Crystal record: Cd2SiGeP3Bi (P1)

This crystal was derived from Cd2Si2P3As (C2) by replacing 50% of the Si by Ge in an ordered pattern, then replacing As by Bi.

We optimised the atoms and lattice with plane-wave HSE06 in VASP. For comparison we relaxed it with r2SCAN (VASP) and the machine-learned potential PET-MAD-S 1.6+D3(BJ).

Computing times, on virtual CPUs of a shared AMD EPYC server
Method | k-points | One run
HSE06 (VASP) | 3×3×3 | 6 min on 16 CPUs
r2SCAN (VASP) | 5×5×5 | 4.6 min on 2 CPUs
SCAN (VASP) | 5×5×5 | 5.5 min on 2 CPUs
TASK (VASP) | 5×5×5 | 3.9 min on 2 CPUs
TPSSh (VASP) | 3×3×3 | 4.4 min on 16 CPUs
PET-MAD-S 1.6+D3(BJ) | n/a | under 1 s on 1 CPU
One run is the wall time to compute the 8-atom cell from scratch, at fixed geometry with those k-points, plus any analysis of its bands, orbitals and charges, which differs between methods. Semilocal runs correct the energies, forces and stresses of HSE06 (VASP) for a coarse k-mesh, and a single run's time leaves them out.

Spin-orbit coupling is left out of the properties listed below, though the crystal holds Bi. The formation energy's elemental references include orthorhombic P. The HSE06 k-mesh is coarse, which can put its gap about 0.05 eV off.

Method | Band gap (eV) | Formation energy (eV/atom) | Volume per atom (Å³) | Bulk modulus (GPa)
HSE06 | 1.04 | −0.060 | 24.38 | n/a
r2SCAN | 0.67 | −0.072 | 24.41 | n/a
PET-MAD-S 1.6+D3(BJ) | n/a | −0.065 | 23.94 | 64

In HSE06 the gap is direct; the valence edge is mainly P p and Bi p. LDA in the program VASP disagrees on the band gap, giving 0.37 eV. PBEsol in the program GPAW disagrees on the band gap, giving 0.37 eV.

At 0 K, PET-MAD-S 1.6+D3(BJ) finds no imaginary vibration in a supercell of 64 atoms.

data_Cd2SiGeP3Bi
_symmetry_space_group_name_H-M 'P1'
_symmetry_Int_Tables_number 1
_cell_length_a 5.862
_cell_length_b 6.028
_cell_length_c 6.857
_cell_angle_alpha 65.47
_cell_angle_beta 64.85
_cell_angle_gamma 89.8
loop_
_atom_site_label
_atom_site_fract_x
_atom_site_fract_y
_atom_site_fract_z
Ge1 0.3946 0.6053 0.2594
Si1 0.662 0.3993 0.7347
P1 0.7283 0.496 0.9943
P2 0.5259 0.7041 0.5004
P3 0.0106 0.2897 0.5103
Bi1 0.2788 0.0124 0.9929
Cd1 0.8381 0.1387 0.2847
Cd2 0.1221 0.8545 0.7232